Relaxed structures: LaLuAsBi

Biaxial strain was applied to LaLuAsBi in the (0001) plane. Positive strain is tensile. Indices refer to the conventional cell of the ordered crystal (R3m). The atoms and the rest of the lattice relaxed, so that the only stress is the imposed one.

LaLuAsBi (R3m), -1.5% biaxial strain in the (0001) plane, relaxed in r2SCAN (VASP):
{"group": "R3m", "cell": {"a": 4.293, "c": 21.829}, "sites": [["As", "3a", 0, 0, 0.494], ["Bi", "3a", 0, 0, 0.0063], ["La", "3a", 0, 0, 0.2427], ["Lu", "3a", 0, 0, 0.7569]]}

LaLuAsBi (R3m), -1.5% biaxial strain in the (0001) plane, relaxed in PBEsol (VASP):
{"group": "R3m", "cell": {"a": 4.233, "c": 21.62}, "sites": [["As", "3a", 0, 0, 0.5061], ["Bi", "3a", 0, 0, 0.9937], ["La", "3a", 0, 0, 0.7578], ["Lu", "3a", 0, 0, 0.2425]]}

LaLuAsBi (R3m), +1.5% biaxial strain in the (0001) plane, relaxed in r2SCAN (VASP):
{"group": "R3m", "cell": {"a": 4.423, "c": 21.256}, "sites": [["As", "3a", 0, 0, 0.5055], ["Bi", "3a", 0, 0, 0.9936], ["La", "3a", 0, 0, 0.7573], ["Lu", "3a", 0, 0, 0.2437]]}

LaLuAsBi (R3m), +1.5% biaxial strain in the (0001) plane, relaxed in PBEsol (VASP):
{"group": "R3m", "cell": {"a": 4.362, "c": 20.946}, "sites": [["As", "3a", 0, 0, 0.4943], ["Bi", "3a", 0, 0, 0.0064], ["La", "3a", 0, 0, 0.2422], ["Lu", "3a", 0, 0, 0.7571]]}

LaLuAsBi (R3m), +3% biaxial strain in the (0001) plane, relaxed in r2SCAN (VASP):
{"group": "R3m", "cell": {"a": 4.489, "c": 20.968}, "sites": [["As", "3a", 0, 0, 0.5053], ["Bi", "3a", 0, 0, 0.9935], ["La", "3a", 0, 0, 0.7574], ["Lu", "3a", 0, 0, 0.2438]]}

LaLuAsBi (R3m), +3% biaxial strain in the (0001) plane, relaxed in PBEsol (VASP):
{"group": "R3m", "cell": {"a": 4.426, "c": 20.599}, "sites": [["As", "3a", 0, 0, 0.5055], ["Bi", "3a", 0, 0, 0.9935], ["La", "3a", 0, 0, 0.7579], ["Lu", "3a", 0, 0, 0.2431]]}

LaLuAsBi (R3m), +3% biaxial strain in the (0001) plane, other dimensions held, relaxed in r2SCAN (VASP):
{"group": "R3m", "cell": {"a": 4.489, "c": 21.548}, "sites": [["As", "3a", 0, 0, 0.5052], ["Bi", "3a", 0, 0, 0.9936], ["La", "3a", 0, 0, 0.7573], ["Lu", "3a", 0, 0, 0.2439]]}

LaLuAsBi (R3m), +3% biaxial strain in the (0001) plane, other dimensions held, relaxed in PBEsol (VASP):
{"group": "R3m", "cell": {"a": 4.426, "c": 21.282}, "sites": [["As", "3a", 0, 0, 0.5055], ["Bi", "3a", 0, 0, 0.9937], ["La", "3a", 0, 0, 0.7578], ["Lu", "3a", 0, 0, 0.2431]]}
